Relaxed structures: Bi2Te2Se

Films of Bi2Te2Se were cut with (001), (010) or (100) faces. Each has the bulk's composition, and bare surfaces. Indices refer to the conventional cell of the ordered crystal (P21/m). The in-plane lattice was held at the bulk's, and all atoms relaxed.

The (001) surface of Bi2Te2Se (P21/m), 11.9 Å film, relaxed in HSE06:
10
Lattice="6.4187 0 0 0 4.3583 0 0 0 22.9058" pbc="T T F"
Bi 0.386 3.269 6.659
Te 4.027 3.269 7.154
Te 0.857 1.09 8.569
Bi 3.864 1.09 9.641
Se 2.538 3.269 10.952
Se 5.635 1.09 11.953
Bi 4.309 3.269 13.265
Te 0.897 3.269 14.337
Te 4.146 1.09 15.752
Bi 1.368 1.09 16.247

The (001) surface of Bi2Te2Se (P21/m), 11.9 Å film, relaxed in PBEsol:
10
Lattice="6.2409 0 0 0 4.3322 0 0 0 22.9058" pbc="T T F"
Bi 0.429 3.249 6.722
Te 3.841 3.249 7.219
Te 0.793 1.083 8.678
Bi 3.782 1.083 9.642
Se 2.375 3.249 10.954
Se 5.571 1.083 11.952
Bi 4.164 3.249 13.264
Te 0.913 3.249 14.228
Te 4.106 1.083 15.687
Bi 1.276 1.083 16.184

The (001) surface of Bi2Te2Se (P21/m), 11.9 Å film, relaxed in r2SCAN:
10
Lattice="6.4264 0 0 0 4.3831 0 0 0 22.9058" pbc="T T F"
Bi 0.367 3.287 6.634
Te 4.008 3.287 7.125
Te 0.836 1.096 8.559
Bi 3.853 1.096 9.631
Se 2.532 3.287 10.964
Se 5.65 1.096 11.941
Bi 4.329 3.287 13.275
Te 0.92 3.287 14.347
Te 4.175 1.096 15.781
Bi 1.389 1.096 16.272

The (010) surface of Bi2Te2Se (P21/m), 8.7 Å film, relaxed in HSE06:
20
Lattice="12.2485 -0.0203 0 -1.1915 6.3071 0 0 0 19.4979" pbc="T T F"
Se -0.392 5.363 5.349
Te 9.258 1.901 6.213
Bi 9.388 4.906 6.3
Te 4.691 1.373 6.373
Bi 4.085 4.24 6.72
Bi 0.368 6.252 7.771
Bi 7.167 1.578 8.164
Te 6.311 4.858 8.503
Te 1.984 3.928 8.662
Se 10.351 5.112 8.761
Se 0.706 1.175 10.736
Te 9.073 2.359 10.836
Te 4.746 1.429 10.994
Bi 3.89 4.708 11.334
Bi 10.689 0.034 11.727
Bi 6.972 2.047 12.778
Te 6.366 4.914 13.125
Bi 1.669 1.381 13.198
Te 1.799 4.386 13.284
Se 11.449 0.924 14.149

The (010) surface of Bi2Te2Se (P21/m), 8.7 Å film, relaxed in PBEsol:
20
Lattice="12.1198 -0.0041 0 -1.1709 6.1301 0 0 0 19.4979" pbc="T T F"
Se -0.4 5.58 5.399
Te 9.185 1.859 6.254
Bi 9.264 4.997 6.321
Te 4.581 1.125 6.457
Bi 4.037 4.165 6.83
Bi 1.634 0.095 7.885
Bi 7.13 1.565 8.253
Te 6.313 4.616 8.63
Te 1.923 3.734 8.762
Se 10.252 4.997 8.784
Se 0.697 1.129 10.714
Te 9.026 2.392 10.736
Te 4.636 1.51 10.868
Bi 3.818 4.561 11.245
Bi 9.314 6.031 11.613
Bi 6.912 1.961 12.668
Te 6.368 5.001 13.041
Bi 1.685 1.129 13.177
Te 1.764 4.266 13.243
Se 11.349 0.546 14.099

The (010) surface of Bi2Te2Se (P21/m), 8.7 Å film, relaxed in r2SCAN:
20
Lattice="12.3346 -0.0165 0 -1.1979 6.3138 0 0 0 19.4979" pbc="T T F"
Se -0.372 5.42 5.342
Te 9.347 1.9 6.207
Bi 9.482 4.936 6.278
Te 4.705 1.356 6.384
Bi 4.116 4.237 6.735
Bi 0.385 6.295 7.787
Bi 7.244 1.582 8.164
Te 6.371 4.842 8.516
Te 1.992 3.941 8.687
Se 10.431 5.128 8.754
Se 0.705 1.169 10.744
Te 9.145 2.356 10.811
Te 4.765 1.455 10.982
Bi 3.892 4.715 11.334
Bi 10.752 0.002 11.711
Bi 7.021 2.06 12.763
Te 6.432 4.942 13.114
Bi 1.654 1.361 13.22
Te 1.789 4.397 13.291
Se 11.509 0.877 14.155

The (100) surface of Bi2Te2Se (P21/m), 12.3 Å film, relaxed in HSE06:
20
Lattice="4.3583 0 0 0 12.2485 0 0 0 23.762" pbc="T T F"
Te 3.269 1.997 6.234
Bi 1.09 3.957 6.954
Se 3.269 10.556 7.257
Te 3.269 6.445 7.623
Bi 1.09 9.22 8.498
Bi 3.269 0.521 9.084
Te 1.09 3.128 9.704
Se 1.09 11.304 10.282
Bi 3.269 5.595 10.352
Te 1.09 7.502 11.244
Te 3.269 1.203 12.518
Bi 1.09 3.11 13.41
Se 3.269 9.649 13.48
Te 3.269 5.577 14.058
Bi 1.09 8.183 14.678
Bi 3.269 11.733 15.264
Te 1.09 2.26 16.139
Se 1.09 10.398 16.505
Bi 3.269 4.748 16.808
Te 1.09 6.708 17.528

The (100) surface of Bi2Te2Se (P21/m), 12.3 Å film, relaxed in PBEsol:
20
Lattice="4.3322 0 0 0 12.1198 0 0 0 23.762" pbc="T T F"
Te 3.249 2.022 6.348
Bi 1.083 3.985 7.077
Se 3.249 10.475 7.293
Te 3.249 6.451 7.678
Bi 1.083 9.094 8.53
Bi 3.249 0.507 9.188
Te 1.083 3.106 9.844
Bi 3.249 5.522 10.42
Se 1.083 11.154 10.403
Te 1.083 7.472 11.289
Te 3.249 1.142 12.473
Bi 1.083 3.091 13.342
Se 3.249 9.579 13.358
Te 3.249 5.507 13.918
Bi 1.083 8.106 14.574
Bi 3.249 11.639 15.232
Te 1.083 2.162 16.084
Se 1.083 10.258 16.469
Bi 3.249 4.628 16.685
Te 1.083 6.592 17.414

The (100) surface of Bi2Te2Se (P21/m), 12.3 Å film, relaxed in r2SCAN:
20
Lattice="4.3831 0 0 0 12.3346 0 0 0 23.762" pbc="T T F"
Te 3.287 1.979 6.221
Bi 1.096 3.958 6.949
Se 3.287 10.599 7.24
Te 3.287 6.454 7.557
Bi 1.096 9.247 8.492
Bi 3.287 0.466 9.051
Te 1.096 3.161 9.724
Bi 3.287 5.62 10.31
Se 1.096 11.355 10.276
Te 1.096 7.557 11.207
Te 3.287 1.209 12.555
Bi 1.096 3.145 13.452
Se 3.287 9.746 13.486
Te 3.287 5.605 14.038
Bi 1.096 8.3 14.711
Bi 3.287 11.854 15.27
Te 1.096 2.312 16.205
Se 1.096 10.502 16.522
Bi 3.287 4.808 16.813
Te 1.096 6.787 17.541
